Computed properties of Ca4Cu3AgTe4F4 (I-42m)

This crystal was built from CaCuTeF (P4/nmm) by replacing 25% of the Cu by Ag in an ordered pattern.

r2SCAN: meta-GGA DFT (VASP), gave the structure
HSE06: hybrid DFT (VASP), at the r2SCAN geometry
PBEsol: plane-wave DFT (VASP), relaxed for itself

Computing times, on virtual CPUs of a shared Intel Xeon server
Method | k-points | One run
r2SCAN (VASP) | 4×4×4 | not given
r2SCAN (GPAW) | 4×4×4 | 20 min on 8 CPUs
PBEsol (VASP) | 4×4×4 | not given
LAK (VASP) | 4×4×4 | not given
SOGGA11-X (VASP) | 2×2×2 | not given
HSE06 (VASP) | 2×2×2 | not given
One run is the wall time to compute the 16-atom cell from scratch, at fixed geometry with those k-points, plus any analysis of its bands, orbitals and charges, which differs between methods.

Spin-orbit coupling is left out of the properties listed below, though the crystal holds Te.

The crystal is tetragonal (I-42m). Its primitive cell in POSCAR format:
Ca4Cu3AgTe4F4
1.0
-4.0978 4.0978 0
-4.0978 -4.0978 0
4.0978 0 9.2478
F Ca Ag Cu Te
4 4 1 3 4
Direct
0.2488 0.2488 0.4977
0.7512 0.7512 0.5023
0.25 0.75 0.5
0.75 0.25 0.5
0.9353 0.9353 0.3663
0.431 0.431 0.3663
0.569 0.0647 0.6337
0.0647 0.569 0.6337
0 0 0
0.5 0.5 0
0 0.5 0
0.5 0 0
0.1647 0.1647 0.8083
0.6435 0.6435 0.8083
0.3565 0.8353 0.1917
0.8353 0.3565 0.1917

Method | Band gap (eV) | Formation energy (eV/atom) | Volume per atom (Å³) | Harmonic-mean electron mass (m_e)
r2SCAN | 2.09 | −2.056 | 19.41 | 0.272
HSE06 | 2.56 | n/a | n/a | n/a
PBEsol | 1.59 | −1.870 | 18.77 | 0.232

In r2SCAN the gap is direct in this ordered cell; the valence edge is mainly Te p and Cu d. SOGGA11-X typically makes a semiconductor's gap 1.6 eV too wide. The hybrid SOGGA11-X in the program VASP disagrees on the band gap, giving 4.23 eV.

At 0 K, the machine-learned potential PET-MAD-S 1.6+D3(BJ) finds no imaginary vibration in a supercell of 64 atoms. Its r2SCAN energy of mixing from CaCuTeF and CaAgTeF in the P4/nmm structure is +13 meV/atom.